Relaxed structures: GaO

A uniaxial stress strained GaO along [010]. Positive strain is tensile. The atoms and the rest of the lattice relaxed, so that the only stress is the imposed one.

GaO (Imm2), relaxed in vdW-DF3-opt1 (Quantum ESPRESSO):
{"group": "Imm2", "cell": {"a": 3.097, "b": 8.064, "c": 4.856}, "sites": [["Ga", "4d", 0, 0.3507, 0.9921], ["O", "4d", 0, 0.259, 0.3559]]}

GaO (Imm2), relaxed in LAK (VASP):
{"group": "Imm2", "cell": {"a": 3.146, "b": 8.337, "c": 4.849}, "sites": [["Ga", "4d", 0, 0.1482, 0.9981], ["O", "4d", 0, 0.2537, 0.3499]]}

GaO (Imm2), relaxed in LDA (CP2K):
{"group": "Imm2", "cell": {"a": 3.076, "b": 8.064, "c": 4.82}, "sites": [["Ga", "4d", 0, 0.1484, 0.9945], ["O", "4d", 0, 0.2453, 0.3535]]}

GaO (Imm2), -1% uniaxial strain along [010], relaxed in r2SCAN (our DFT code):
{"group": "Imm2", "cell": {"a": 3.082, "b": 8.069, "c": 4.888}, "sites": [["Ga", "4d", 0, 0.3503, 0.0023], ["O", "4d", 0, 0.252, 0.6497]]}

GaO (Imm2), -1% uniaxial strain along [010], relaxed in PBEsol (our DFT code):
{"group": "Imm2", "cell": {"a": 3.083, "b": 8.047, "c": 4.911}, "sites": [["Ga", "4d", 0, 0.35, 0.9969], ["O", "4d", 0, 0.254, 0.3511]]}

GaO (Imm2), -1% uniaxial strain along [010], relaxed in vdW-DF3-opt1 (Quantum ESPRESSO):
{"group": "Imm2", "cell": {"a": 3.097, "b": 7.985, "c": 4.873}, "sites": [["Ga", "4d", 0, 0.3498, 0.0087], ["O", "4d", 0, 0.2615, 0.6433]]}

GaO (Imm2), -1% uniaxial strain along [010], relaxed in LAK (VASP):
{"group": "Imm2", "cell": {"a": 3.145, "b": 8.249, "c": 4.882}, "sites": [["Ga", "4d", 0, 0.1492, 0.0025], ["O", "4d", 0, 0.2515, 0.6495]]}

GaO (Imm2), -1% uniaxial strain along [010], relaxed in LDA (CP2K):
{"group": "Imm2", "cell": {"a": 3.076, "b": 7.985, "c": 4.838}, "sites": [["Ga", "4d", 0, 0.3507, 0.9937], ["O", "4d", 0, 0.257, 0.3543]]}

GaO (Imm2), -0.5% uniaxial strain along [010], relaxed in r2SCAN (our DFT code):
{"group": "Imm2", "cell": {"a": 3.083, "b": 8.11, "c": 4.878}, "sites": [["Ga", "4d", 0, 0.1493, 0.9982], ["O", "4d", 0, 0.2493, 0.3498]]}

GaO (Imm2), -0.5% uniaxial strain along [010], relaxed in PBEsol (our DFT code):
{"group": "Imm2", "cell": {"a": 3.083, "b": 8.088, "c": 4.903}, "sites": [["Ga", "4d", 0, 0.1496, 0.9975], ["O", "4d", 0, 0.2475, 0.3505]]}

GaO (Imm2), -0.5% uniaxial strain along [010], relaxed in vdW-DF3-opt1 (Quantum ESPRESSO):
{"group": "Imm2", "cell": {"a": 3.097, "b": 8.025, "c": 4.864}, "sites": [["Ga", "4d", 0, 0.3502, 0.9917], ["O", "4d", 0, 0.2602, 0.3563]]}

GaO (Imm2), -0.5% uniaxial strain along [010], relaxed in LAK (VASP):
{"group": "Imm2", "cell": {"a": 3.145, "b": 8.291, "c": 4.866}, "sites": [["Ga", "4d", 0, 0.3511, 0.9975], ["O", "4d", 0, 0.2479, 0.3505]]}

GaO (Imm2), -0.5% uniaxial strain along [010], relaxed in LDA (CP2K):
{"group": "Imm2", "cell": {"a": 3.076, "b": 8.025, "c": 4.828}, "sites": [["Ga", "4d", 0, 0.1489, 0.0059], ["O", "4d", 0, 0.2442, 0.6461]]}

GaO (Imm2), +0.5% uniaxial strain along [010], relaxed in r2SCAN (our DFT code):
{"group": "Imm2", "cell": {"a": 3.083, "b": 8.191, "c": 4.859}, "sites": [["Ga", "4d", 0, 0.1484, 0.9995], ["O", "4d", 0, 0.2521, 0.3486]]}

GaO (Imm2), +0.5% uniaxial strain along [010], relaxed in PBEsol (our DFT code):
{"group": "Imm2", "cell": {"a": 3.084, "b": 8.169, "c": 4.883}, "sites": [["Ga", "4d", 0, 0.1487, 0.0015], ["O", "4d", 0, 0.2501, 0.6505]]}

GaO (Imm2), +0.5% uniaxial strain along [010], relaxed in vdW-DF3-opt1 (Quantum ESPRESSO):
{"group": "Imm2", "cell": {"a": 3.098, "b": 8.106, "c": 4.848}, "sites": [["Ga", "4d", 0, 0.1489, 0.0073], ["O", "4d", 0, 0.2425, 0.6447]]}

GaO (Imm2), +0.5% uniaxial strain along [010], relaxed in LAK (VASP):
{"group": "Imm2", "cell": {"a": 3.148, "b": 8.374, "c": 4.838}, "sites": [["Ga", "4d", 0, 0.1482, 0.0016], ["O", "4d", 0, 0.2545, 0.6504]]}

GaO (Imm2), +0.5% uniaxial strain along [010], relaxed in LDA (CP2K):
{"group": "Imm2", "cell": {"a": 3.077, "b": 8.106, "c": 4.816}, "sites": [["Ga", "4d", 0, 0.1479, 0.9956], ["O", "4d", 0, 0.2474, 0.3524]]}

GaO (Imm2), +1% uniaxial strain along [010], relaxed in r2SCAN (our DFT code):
{"group": "Imm2", "cell": {"a": 3.083, "b": 8.232, "c": 4.851}, "sites": [["Ga", "4d", 0, 0.148, 0.9998], ["O", "4d", 0, 0.2536, 0.6522]]}

GaO (Imm2), +1% uniaxial strain along [010], relaxed in PBEsol (our DFT code):
{"group": "Imm2", "cell": {"a": 3.084, "b": 8.21, "c": 4.876}, "sites": [["Ga", "4d", 0, 0.1483, 0.0008], ["O", "4d", 0, 0.2516, 0.6512]]}

GaO (Imm2), +1% uniaxial strain along [010], relaxed in vdW-DF3-opt1 (Quantum ESPRESSO):
{"group": "Imm2", "cell": {"a": 3.098, "b": 8.146, "c": 4.842}, "sites": [["Ga", "4d", 0, 0.1484, 0.9933], ["O", "4d", 0, 0.2439, 0.3547]]}

GaO (Imm2), +1% uniaxial strain along [010], relaxed in LAK (VASP):
{"group": "Imm2", "cell": {"a": 3.146, "b": 8.416, "c": 4.837}, "sites": [["Ga", "4d", 0, 0.3519, 0.9991], ["O", "4d", 0, 0.2443, 0.3489]]}

GaO (Imm2), +1% uniaxial strain along [010], relaxed in LDA (CP2K):
{"group": "Imm2", "cell": {"a": 3.077, "b": 8.146, "c": 4.809}, "sites": [["Ga", "4d", 0, 0.1475, 0.9964], ["O", "4d", 0, 0.249, 0.3516]]}

GaO (Imm2), +1% uniaxial strain along [010], other dimensions held, relaxed in r2SCAN (our DFT code):
{"group": "Imm2", "cell": {"a": 3.082, "b": 8.232, "c": 4.87}, "sites": [["Ga", "4d", 0, 0.1482, 0.0009], ["O", "4d", 0, 0.2542, 0.3471]]}

GaO (Imm2), +1% uniaxial strain along [010], other dimensions held, relaxed in PBEsol (our DFT code):
{"group": "Imm2", "cell": {"a": 3.083, "b": 8.21, "c": 4.894}, "sites": [["Ga", "4d", 0, 0.3516, 0], ["O", "4d", 0, 0.2477, 0.348]]}

GaO (Imm2), +1% uniaxial strain along [010], other dimensions held, relaxed in vdW-DF3-opt1 (Quantum ESPRESSO):
{"group": "Imm2", "cell": {"a": 3.097, "b": 8.146, "c": 4.857}, "sites": [["Ga", "4d", 0, 0.3515, 0.9941], ["O", "4d", 0, 0.2555, 0.3539]]}

GaO (Imm2), +1% uniaxial strain along [010], other dimensions held, relaxed in LAK (VASP):
{"group": "Imm2", "cell": {"a": 3.146, "b": 8.416, "c": 4.851}, "sites": [["Ga", "4d", 0, 0.1475, 0.0028], ["O", "4d", 0, 0.2602, 0.3452]]}

GaO (Imm2), +1% uniaxial strain along [010], other dimensions held, relaxed in LDA (CP2K):
{"group": "Imm2", "cell": {"a": 3.076, "b": 8.146, "c": 4.82}, "sites": [["Ga", "4d", 0, 0.3524, 0.0033], ["O", "4d", 0, 0.2508, 0.6487]]}
